Computed properties of SnPN3 (Amm2)

This crystal was built from TiPN3 (Amm2) by replacing Ti by Sn.

Method
VASP relaxed the cell in PBEsol, with PBE PAW potentials (N, P, Sn_d), a 520 eV cutoff, Gaussian smearing of 0.1 eV. A copy was also relaxed with the machine-learned potential PET-OMAD-S.

Computing times, on virtual CPUs of a shared server
Method | k-points | One run
PBEsol (VASP) | 13×8×8 | 3.4 min on 1 CPU
PET-OMAD-S | n/a | under 1 s on 1 CPU
One run is the wall time to compute the 5-atom cell from scratch, at fixed geometry with those k-points, plus any analysis of its bands, orbitals and charges, which differs between methods.

The formation energy's elemental references include orthorhombic P. In PBEsol, the valence edge lies off the points of symmetry and was only roughly located, which at times puts the hole mass 10% or more off.

Structure
The crystal is orthorhombic (Amm2). Its primitive cell in fractional coordinates:
a, b, c = 3.002, 5.001, 5.001 Å; α, β, γ = 66.41°, 90°, 90°
N 0.5 0.7224 0.2223
N 0 0.1788 0.1788
N 0.5 0.2223 0.7224
P 0.5 0.0727 0.0727
Sn 0 0.4318 0.4318

Sn has 5 N at 2.06 to 2.12 Å; P has 4 N at 1.61 to 1.74 Å.

Stability
At 0 K, PET-OMAD-S finds it unstable, with imaginary vibration at the zone centre (down to 60i cm⁻¹).

Properties
Band gap (eV): PBEsol gives 1.37
Formation energy (eV/atom): PBEsol gives −0.128, PET-OMAD-S gives −0.119
Volume per atom (Å³): PBEsol gives 13.76, PET-OMAD-S gives 13.77
Harmonic-mean electron mass (m_e): PBEsol gives 0.514
Harmonic-mean hole mass (m_e): PBEsol gives 0.86

In PBEsol the gap is indirect; the valence edge is mainly N p. Local-orbital LDA in the program SIESTA disagrees on the formation energy, giving −0.387 eV/atom.